Crystal record: TiAl3N4 (P-43m)

This crystal was built from GaAl3N4 (P-43m) by replacing Ga by Ti.

Method
Quantum ESPRESSO relaxed the cell in LDA, with PseudoDojo 0.4.1 norm-conserving LDA pseudopotentials, cutoffs of 80 Ry for the orbitals and 320 Ry for the density, and Gaussian smearing of 0.1 eV. A copy was also relaxed with the machine-learned potential PET-MAD-S 1.6, LAK (VASP) and PBE (VASP).

Computing times, on virtual CPUs of a shared server
Method | k-points | One run
LDA (Quantum ESPRESSO) | 8×8×8 | 2.3 min on 2 CPUs
PBE (VASP) | 8×8×8 | not given
LAK (VASP) | 8×8×8 | not given
PET-MAD-S 1.6 | n/a | under 1 s on 1 CPU
One run is the wall time to compute the 8-atom cell from scratch, at fixed geometry with those k-points, plus any analysis of its bands, orbitals and charges, which differs between methods.

The density of states is a broadened average over interpolated bands, and can be 20% or more from the value at the Fermi level itself.

Properties
Formation energy (eV/atom): LDA gives −1.582, PET-MAD-S 1.6 gives −1.524, LAK gives −1.371, PBE gives −1.218
Volume per atom (Å³): LDA gives 10.60, PET-MAD-S 1.6 gives 10.89, LAK gives 11.07, PBE gives 11.14
Bulk modulus (GPa): PET-MAD-S 1.6 gives 199
Density of states at E_F (states/eV per atom): LDA gives 0.47, LAK gives 0.54, PBE gives 0.52
Shear modulus (GPa): PET-MAD-S 1.6 gives 119
Highest phonon at Γ (cm⁻¹): PET-MAD-S 1.6 gives 744

It has no band gap in LDA, and the states at the Fermi level are mainly Ti d.

Stability
At 0 K, local-orbital LDA in the program CP2K finds no imaginary vibration at the zone centre.

Structure
data_TiAl3N4
_symmetry_space_group_name_H-M 'P-43m'
_symmetry_Int_Tables_number 215
_cell_length_a 4.393
_cell_length_b 4.393
_cell_length_c 4.393
_cell_angle_alpha 90
_cell_angle_beta 90
_cell_angle_gamma 90
loop_
_atom_site_label
_atom_site_fract_x
_atom_site_fract_y
_atom_site_fract_z
N1 0.2554 0.2554 0.7446
Al1 0 0.5 0.5
Ti1 0 0 0